Relaxed structures: Cs2MoI3Br3

Biaxial strain was applied to Cs2MoI3Br3 in the (0001) plane. Positive strain is tensile. The atoms and the rest of the lattice relaxed, so that the only stress is the imposed one.

Cs2MoI3Br3 (P-3m1), spin-polarized, relaxed in r2SCAN (VASP):
{"group": "P-3m1", "cell": {"a": 7.912, "c": 13.079}, "sites": [["Br", "6i", 0.1538, 0.3075, 0.1123], ["Cs", "2d", "1/3", "2/3", 0.3604], ["Cs", "2d", "1/3", "2/3", 0.8926], ["I", "6i", 0.1645, 0.329, 0.6227], ["Mo", "1a", 0, 0, 0], ["Mo", "1b", 0, 0, 0.5]]}

Cs2MoI3Br3 (P-3m1), spin-polarized, relaxed in PBEsol (GPAW):
{"group": "P-3m1", "cell": {"a": 7.74, "c": 12.782}, "sites": [["Br", "6i", 0.1551, 0.3102, 0.1142], ["Cs", "2d", "1/3", "2/3", 0.3666], ["Cs", "2d", "1/3", "2/3", 0.8941], ["I", "6i", 0.166, 0.3321, 0.6244], ["Mo", "1a", 0, 0, 0], ["Mo", "1b", 0, 0, 0.5]]}

Cs2MoI3Br3 (P-3m1), -2% biaxial strain in the (0001) plane, spin-polarized, relaxed in r2SCAN (VASP):
{"group": "P-3m1", "cell": {"a": 7.754, "c": 13.195}, "sites": [["Br", "6i", 0.1564, 0.3128, 0.112], ["Cs", "2d", "1/3", "2/3", 0.3557], ["Cs", "2d", "1/3", "2/3", 0.8915], ["I", "6i", 0.1663, 0.3326, 0.6224], ["Mo", "1a", 0, 0, 0], ["Mo", "1b", 0, 0, 0.5]]}

Cs2MoI3Br3 (P-3m1), -2% biaxial strain in the (0001) plane, spin-polarized, relaxed in PBEsol (GPAW):
{"group": "P-3m1", "cell": {"a": 7.585, "c": 12.891}, "sites": [["Br", "6i", 0.1578, 0.3157, 0.1139], ["Cs", "2d", "1/3", "2/3", 0.3635], ["Cs", "2d", "1/3", "2/3", 0.8929], ["I", "6i", 0.1678, 0.3356, 0.6243], ["Mo", "1a", 0, 0, 0], ["Mo", "1b", 0, 0, 0.5]]}

Cs2MoI3Br3 (P-3m1), -1% biaxial strain in the (0001) plane, spin-polarized, relaxed in r2SCAN (VASP):
{"group": "P-3m1", "cell": {"a": 7.833, "c": 13.136}, "sites": [["Br", "6i", 0.1551, 0.3102, 0.1121], ["Cs", "2d", "1/3", "2/3", 0.3583], ["Cs", "2d", "1/3", "2/3", 0.892], ["I", "6i", 0.1654, 0.3309, 0.6226], ["Mo", "1a", 0, 0, 0], ["Mo", "1b", 0, 0, 0.5]]}

Cs2MoI3Br3 (P-3m1), -1% biaxial strain in the (0001) plane, spin-polarized, relaxed in PBEsol (GPAW):
{"group": "P-3m1", "cell": {"a": 7.663, "c": 12.832}, "sites": [["Br", "6i", 0.1565, 0.3129, 0.1141], ["Cs", "2d", "1/3", "2/3", 0.365], ["Cs", "2d", "1/3", "2/3", 0.8935], ["I", "6i", 0.167, 0.3339, 0.6243], ["Mo", "1a", 0, 0, 0], ["Mo", "1b", 0, 0, 0.5]]}

Cs2MoI3Br3 (P-3m1), +1% biaxial strain in the (0001) plane, spin-polarized, relaxed in r2SCAN (VASP):
{"group": "P-3m1", "cell": {"a": 7.992, "c": 13.032}, "sites": [["Br", "6i", 0.1524, 0.3048, 0.1124], ["Cs", "2d", "1/3", "2/3", 0.3626], ["Cs", "2d", "1/3", "2/3", 0.8931], ["I", "6i", 0.1635, 0.3271, 0.6228], ["Mo", "1a", 0, 0, 0], ["Mo", "1b", 0, 0, 0.5]]}

Cs2MoI3Br3 (P-3m1), +1% biaxial strain in the (0001) plane, spin-polarized, relaxed in PBEsol (GPAW):
{"group": "P-3m1", "cell": {"a": 7.817, "c": 12.733}, "sites": [["Br", "6i", 0.1538, 0.3075, 0.1144], ["Cs", "2d", "1/3", "2/3", 0.368], ["Cs", "2d", "1/3", "2/3", 0.8948], ["I", "6i", 0.1651, 0.3301, 0.6245], ["Mo", "1a", 0, 0, 0], ["Mo", "1b", 0, 0, 0.5]]}

Cs2MoI3Br3 (P-3m1), +2% biaxial strain in the (0001) plane, spin-polarized, relaxed in r2SCAN (VASP):
{"group": "P-3m1", "cell": {"a": 8.071, "c": 12.987}, "sites": [["Br", "6i", 0.1511, 0.3022, 0.1124], ["Cs", "2d", "1/3", "2/3", 0.3646], ["Cs", "2d", "1/3", "2/3", 0.8937], ["I", "6i", 0.1625, 0.325, 0.623], ["Mo", "1a", 0, 0, 0], ["Mo", "1b", 0, 0, 0.5]]}

Cs2MoI3Br3 (P-3m1), +2% biaxial strain in the (0001) plane, spin-polarized, relaxed in PBEsol (GPAW):
{"group": "P-3m1", "cell": {"a": 7.895, "c": 12.689}, "sites": [["Br", "6i", 0.1524, 0.3048, 0.1145], ["Cs", "2d", "1/3", "2/3", 0.3699], ["Cs", "2d", "1/3", "2/3", 0.8954], ["I", "6i", 0.164, 0.3281, 0.6246], ["Mo", "1a", 0, 0, 0], ["Mo", "1b", 0, 0, 0.5]]}

Cs2MoI3Br3 (P-3m1), +2% biaxial strain in the (0001) plane, other dimensions held, spin-polarized, relaxed in r2SCAN (VASP):
{"group": "P-3m1", "cell": {"a": 8.071, "c": 13.081}, "sites": [["Br", "6i", 0.151, 0.302, 0.1118], ["Cs", "2d", "1/3", "2/3", 0.3657], ["Cs", "2d", "1/3", "2/3", 0.894], ["I", "6i", 0.1624, 0.3248, 0.6224], ["Mo", "1a", 0, 0, 0], ["Mo", "1b", 0, 0, 0.5]]}

Cs2MoI3Br3 (P-3m1), +2% biaxial strain in the (0001) plane, other dimensions held, spin-polarized, relaxed in PBEsol (GPAW):
{"group": "P-3m1", "cell": {"a": 7.895, "c": 12.782}, "sites": [["Br", "6i", 0.1523, 0.3046, 0.1138], ["Cs", "2d", "1/3", "2/3", 0.371], ["Cs", "2d", "1/3", "2/3", 0.8958], ["I", "6i", 0.1639, 0.3278, 0.624], ["Mo", "1a", 0, 0, 0], ["Mo", "1b", 0, 0, 0.5]]}
